Relaxed structures: TiSi2

The amount of Ge in TiSi2 was varied, by putting it in place of one Si atom (12-fold site) in cells of 30, 12 and 6 atoms. In each cell the atoms and the lattice relaxed.

Ge substituting for Si (12-fold site) in TiSi2 (Cmcm), 5% Ge, relaxed in PBEsol (VASP):
30
Lattice="-1.761 -6.7005 -3.5606 1.761 -6.7005 3.5606 -7.0464 0 3.5619" pbc="T T T"
Si -1.761 -10.05 -0.89
Si -3.528 -7.494 -0.899
Ti -1.761 -5.324 -0.89
Si -1.763 -12.556 0.904
Si -3.527 -10.054 0.886
Si 0.003 -10.06 0.885
Ti -5.285 -8.076 0.891
Ti -1.773 -8.085 0.875
Si -7.045 -5.902 0.893
Si -3.524 -5.902 0.889
Si 0.002 -5.856 0.877
Si -5.285 -3.359 0.891
Si -1.765 -3.359 0.896
Ti -3.537 -1.384 0.902
Ti 0.012 -1.385 0.906
Ti -7.039 -12.018 2.673
Ti -3.527 -12.027 2.672
Si -1.768 -10.055 2.669
Si -5.281 -10.05 2.67
Si -7.041 -7.494 2.681
Si -3.52 -7.504 2.667
Ge 0 -7.529 2.671
Ti -5.281 -5.326 2.67
Ti -1.769 -5.317 2.67
Si -7.04 -3.355 2.673
Si -3.527 -3.349 2.673
Si -5.288 -0.803 2.676
Ti -5.271 -8.085 4.441
Si -3.524 -5.905 4.452
Si -5.281 -3.353 4.456

Ge substituting for Si (12-fold site) in TiSi2 (Cmcm), 12.5% Ge, relaxed in PBEsol (VASP):
12
Lattice="3.5301 -0.0003 -3.5687 -3.5301 0.0003 -3.5687 -1.7656 6.7337 0" pbc="T T T"
Si 0 3.355 -6.247
Ti -1.765 5.332 -6.246
Ti 0.001 1.388 -4.461
Si -1.769 3.36 -4.461
Si -3.53 5.938 -4.461
Ge -0.001 5.909 -4.461
Si -1.765 0.84 -2.694
Si 1.765 0.84 -2.659
Si 0 3.355 -2.675
Ti -1.765 5.332 -2.675
Ti -0.001 1.392 -0.892
Si -1.762 3.36 -0.892

Ge substituting for Si (12-fold site) in TiSi2 (Cmcm), 25% Ge, relaxed in PBEsol (VASP):
6
Lattice="-3.5413 0 0 0 0 -3.5777 -1.7707 -6.7982 0" pbc="T T T"
Si -3.541 -5.913 -2.683
Si -1.771 -3.419 -2.683
Ti -3.541 -1.439 -2.683
Ti -1.771 -5.386 -0.894
Si -3.541 -3.415 -0.894
Ge -1.771 -0.822 -0.894
